Mn3FeAs4 (Pm)

Mn3FeAs4 was modelled from Mn3FeP4 (Pm; itself made from MnP by substitution) by replacing P by As.

Method
The DFT code relaxed the cell in PBE, with the DFT code's soft PAW datasets, plane waves to 420 eV, Gaussian smearing of 0.1 eV. A copy was also relaxed with the machine-learned potential SevenNet-l3i5.

Computing times, on virtual CPUs of a shared Intel Xeon (Granite Rapids) server
Method | k-points | One run
PBE | 8×13×7 | 2.4 min on 16 CPUs
SevenNet-l3i5 | n/a | under 1 s on 1 CPU
One run is the wall time to compute the 8-atom cell from scratch, at fixed geometry with those k-points, plus any analysis of its bands, orbitals and charges, which differs between methods.

The density of states is a broadened average over interpolated bands, and can be 20% or more from the value at the Fermi level itself. The formation energy's elemental references include antiferromagnetic fcc Mn. Bulk Mn3FeAs4 was computed with parallel spins. At its relaxed geometry under PBE, one antiparallel start ends within 15 meV per magnetic atom, so the true order is left open.

Properties
Formation energy (eV/atom): PBE gives −0.250, SevenNet-l3i5 gives −0.299
Spin moment per atom (μB): PBE gives 0.69
Volume per atom (Å³): PBE gives 14.05, SevenNet-l3i5 gives 14.11
Bulk modulus (GPa): SevenNet-l3i5 gives 110
Density of states at E_F (states/eV per atom): PBE gives 0.64

It has no band gap in PBE, and the states at the Fermi level are mainly Mn d and Fe d.

Stability
At 0 K, SevenNet-l3i5 finds no imaginary vibration in a supercell of 32 atoms.

Structure
The crystal is monoclinic (Pm). Its primitive cell in POSCAR format:
Mn3FeAs4
1.0
0.0086 5.402 0
0 0 3.4655
6.0053 0.0106 0
As Mn Fe
4 3 1
Direct
0.6901 0 0.0881
0.3039 0.5 0.9219
0.2063 0 0.4101
0.8055 0.5 0.5778
0.503 0 0.6972
0.0018 0 0.8066
0.9921 0.5 0.1935
0.4973 0.5 0.3048